Relaxed structures: Hf2Ge

Biaxial strain was applied to Hf2Ge in the (001) plane. Positive strain is tensile. The atoms and the rest of the lattice relaxed, so that the only stress is the imposed one.

Hf2Ge (I4/mcm), relaxed in BLYP (VASP):
{"group": "I4/mcm", "cell": {"a": 6.71, "c": 5.377}, "sites": [["Ge", "4a", 0, 0, 0.25], ["Hf", "8h", 0.1543, 0.3457, 0]]}

Hf2Ge (I4/mcm), -2.4% biaxial strain in the (001) plane, relaxed in PBEsol (our DFT code):
{"group": "I4/mcm", "cell": {"a": 6.398, "c": 5.325}, "sites": [["Ge", "4a", 0, 0, 0.25], ["Hf", "8h", 0.1558, 0.3442, 0.5]]}

Hf2Ge (I4/mcm), -2.4% biaxial strain in the (001) plane, relaxed in BLYP (VASP):
{"group": "I4/mcm", "cell": {"a": 6.55, "c": 5.474}, "sites": [["Ge", "4a", 0, 0, 0.25], ["Hf", "8h", 0.1553, 0.3447, 0.5]]}

Hf2Ge (I4/mcm), -2.4% biaxial strain in the (001) plane, relaxed in r2SCAN (our DFT code):
{"group": "I4/mcm", "cell": {"a": 6.449, "c": 5.347}, "sites": [["Ge", "4a", 0, 0, 0.25], ["Hf", "8h", 0.1554, 0.3446, 0.5]]}

Hf2Ge (I4/mcm), -2.4% biaxial strain in the (001) plane, relaxed in PBE (CP2K):
{"group": "I4/mcm", "cell": {"a": 6.496, "c": 5.397}, "sites": [["Ge", "4a", 0, 0, 0.25], ["Hf", "8h", 0.1549, 0.3451, 0.5]]}

Hf2Ge (I4/mcm), -1.2% biaxial strain in the (001) plane, relaxed in PBEsol (our DFT code):
{"group": "I4/mcm", "cell": {"a": 6.477, "c": 5.28}, "sites": [["Ge", "4a", 0, 0, 0.25], ["Hf", "8h", 0.1554, 0.3446, 0]]}

Hf2Ge (I4/mcm), -1.2% biaxial strain in the (001) plane, relaxed in BLYP (VASP):
{"group": "I4/mcm", "cell": {"a": 6.63, "c": 5.417}, "sites": [["Ge", "4a", 0, 0, 0.25], ["Hf", "8h", 0.1547, 0.3453, 0.5]]}

Hf2Ge (I4/mcm), -1.2% biaxial strain in the (001) plane, relaxed in r2SCAN (our DFT code):
{"group": "I4/mcm", "cell": {"a": 6.529, "c": 5.309}, "sites": [["Ge", "4a", 0, 0, 0.25], ["Hf", "8h", 0.1552, 0.3448, 0]]}

Hf2Ge (I4/mcm), -1.2% biaxial strain in the (001) plane, relaxed in PBE (CP2K):
{"group": "I4/mcm", "cell": {"a": 6.576, "c": 5.353}, "sites": [["Ge", "4a", 0, 0, 0.25], ["Hf", "8h", 0.1545, 0.3455, 0]]}

Hf2Ge (I4/mcm), +1.2% biaxial strain in the (001) plane, relaxed in PBEsol (our DFT code):
{"group": "I4/mcm", "cell": {"a": 6.634, "c": 5.212}, "sites": [["Ge", "4a", 0, 0, 0.25], ["Hf", "8h", 0.155, 0.345, 0]]}

Hf2Ge (I4/mcm), +1.2% biaxial strain in the (001) plane, relaxed in BLYP (VASP):
{"group": "I4/mcm", "cell": {"a": 6.791, "c": 5.341}, "sites": [["Ge", "4a", 0, 0, 0.25], ["Hf", "8h", 0.1539, 0.3461, 0]]}

Hf2Ge (I4/mcm), +1.2% biaxial strain in the (001) plane, relaxed in r2SCAN (our DFT code):
{"group": "I4/mcm", "cell": {"a": 6.687, "c": 5.244}, "sites": [["Ge", "4a", 0, 0, 0.25], ["Hf", "8h", 0.1549, 0.3451, 0]]}

Hf2Ge (I4/mcm), +1.2% biaxial strain in the (001) plane, relaxed in PBE (CP2K):
{"group": "I4/mcm", "cell": {"a": 6.736, "c": 5.285}, "sites": [["Ge", "4a", 0, 0, 0.25], ["Hf", "8h", 0.1541, 0.3459, 0]]}

Hf2Ge (I4/mcm), +2.4% biaxial strain in the (001) plane, relaxed in PBEsol (our DFT code):
{"group": "I4/mcm", "cell": {"a": 6.713, "c": 5.18}, "sites": [["Ge", "4a", 0, 0, 0.25], ["Hf", "8h", 0.1547, 0.3453, 0]]}

Hf2Ge (I4/mcm), +2.4% biaxial strain in the (001) plane, relaxed in BLYP (VASP):
{"group": "I4/mcm", "cell": {"a": 6.872, "c": 5.307}, "sites": [["Ge", "4a", 0, 0, 0.25], ["Hf", "8h", 0.1535, 0.3465, 0]]}

Hf2Ge (I4/mcm), +2.4% biaxial strain in the (001) plane, relaxed in r2SCAN (our DFT code):
{"group": "I4/mcm", "cell": {"a": 6.766, "c": 5.215}, "sites": [["Ge", "4a", 0, 0, 0.25], ["Hf", "8h", 0.1546, 0.3454, 0]]}

Hf2Ge (I4/mcm), +2.4% biaxial strain in the (001) plane, relaxed in PBE (CP2K):
{"group": "I4/mcm", "cell": {"a": 6.816, "c": 5.254}, "sites": [["Ge", "4a", 0, 0, 0.25], ["Hf", "8h", 0.1539, 0.3461, 0]]}

Hf2Ge (I4/mcm), +2.4% biaxial strain in the (001) plane, other dimensions held, relaxed in PBEsol (our DFT code):
{"group": "I4/mcm", "cell": {"a": 6.713, "c": 5.245}, "sites": [["Ge", "4a", 0, 0, 0.25], ["Hf", "8h", 0.1549, 0.3451, 0]]}

Hf2Ge (I4/mcm), +2.4% biaxial strain in the (001) plane, other dimensions held, relaxed in BLYP (VASP):
{"group": "I4/mcm", "cell": {"a": 6.872, "c": 5.377}, "sites": [["Ge", "4a", 0, 0, 0.25], ["Hf", "8h", 0.1537, 0.3463, 0]]}

Hf2Ge (I4/mcm), +2.4% biaxial strain in the (001) plane, other dimensions held, relaxed in r2SCAN (our DFT code):
{"group": "I4/mcm", "cell": {"a": 6.766, "c": 5.275}, "sites": [["Ge", "4a", 0, 0, 0.25], ["Hf", "8h", 0.1548, 0.3452, 0]]}

Hf2Ge (I4/mcm), +2.4% biaxial strain in the (001) plane, other dimensions held, relaxed in PBE (CP2K):
{"group": "I4/mcm", "cell": {"a": 6.816, "c": 5.318}, "sites": [["Ge", "4a", 0, 0, 0.25], ["Hf", "8h", 0.154, 0.346, 0]]}
